Relaxed structures: MgY2HfO6

In MgY2HfO6, every Y atom was replaced by La or Lu. Each began in the structure of MgY2HfO6, and the atoms and the lattice relaxed within its symmetry.

MgY2HfO6 (R3), relaxed in WC (GPAW):
{"group": "R3", "cell": {"a": 5.527, "c": 14.264}, "sites": [["Hf", "3a", 0, 0, 0.7822], ["Mg", "3a", 0, 0, 0.2807], ["O", "9b", 0.019, 0.3922, 0.049], ["O", "9b", 0.0281, 0.6346, 0.548], ["Y", "3a", 0, 0, 0.5007], ["Y", "3a", 0, 0, 0.9997]]}

MgY2HfO6 (R3), relaxed in r2SCAN (VASP):
{"group": "R3", "cell": {"a": 5.537, "c": 14.243}, "sites": [["Hf", "3a", 0, 0, 0.2175], ["Mg", "3a", 0, 0, 0.7187], ["O", "9b", 0.0616, 0.3496, 0.285], ["O", "9b", 0.0633, 0.7043, 0.786], ["Y", "3a", 0, 0, 0.4977], ["Y", "3a", 0, 0, 0.9988]]}

MgLa2HfO6 (R3), relaxed in PBEsol (VASP):
{"group": "R3", "cell": {"a": 5.701, "c": 13.684}, "sites": [["Hf", "3a", 0, 0, 0.7845], ["La", "3a", 0, 0, 0.0321], ["La", "3a", 0, 0, 0.5285], ["Mg", "3a", 0, 0, 0.2845], ["O", "9b", 0.0028, 0.4143, 0.0376], ["O", "9b", 0.0054, 0.5904, 0.5373]]}

MgLu2HfO6 (R3), relaxed in WC (GPAW):
{"group": "R3", "cell": {"a": 5.466, "c": 14.343}, "sites": [["Hf", "3a", 0, 0, 0.2177], ["Lu", "3a", 0, 0, 0.0037], ["Lu", "3a", 0, 0, 0.5028], ["Mg", "3a", 0, 0, 0.7199], ["O", "9b", 0.051, 0.3545, 0.283], ["O", "9b", 0.053, 0.6891, 0.7842]]}

MgLu2HfO6 (R3), relaxed in r2SCAN (VASP):
{"group": "R3", "cell": {"a": 5.47, "c": 14.343}, "sites": [["Hf", "3a", 0, 0, 0.7825], ["Lu", "3a", 0, 0, 0.4977], ["Lu", "3a", 0, 0, 0.9966], ["Mg", "3a", 0, 0, 0.2805], ["O", "9b", 0.0188, 0.3863, 0.0502], ["O", "9b", 0.0265, 0.722, 0.8821]]}

MgLa2HfO6 (R3), held on the lattice of MgY2HfO6, relaxed in PBEsol (VASP):
{"group": "R3", "cell": {"a": 5.521, "c": 14.209}, "sites": [["Hf", "3a", 0, 0, 0.2164], ["La", "3a", 0, 0, 0.4768], ["La", "3a", 0, 0, 0.9808], ["Mg", "3a", 0, 0, 0.7158], ["O", "9b", 0.0902, 0.7478, 0.7924], ["O", "9b", 0.0923, 0.343, 0.293]]}

MgLa2HfO6 (R3), held on the lattice of MgY2HfO6, relaxed in r2SCAN (VASP):
{"group": "R3", "cell": {"a": 5.537, "c": 14.244}, "sites": [["Hf", "3a", 0, 0, 0.7842], ["La", "3a", 0, 0, 0.0236], ["La", "3a", 0, 0, 0.5282], ["Mg", "3a", 0, 0, 0.2847], ["O", "9b", 0.0057, 0.5812, 0.5393], ["O", "9b", 0.0064, 0.426, 0.0386]]}
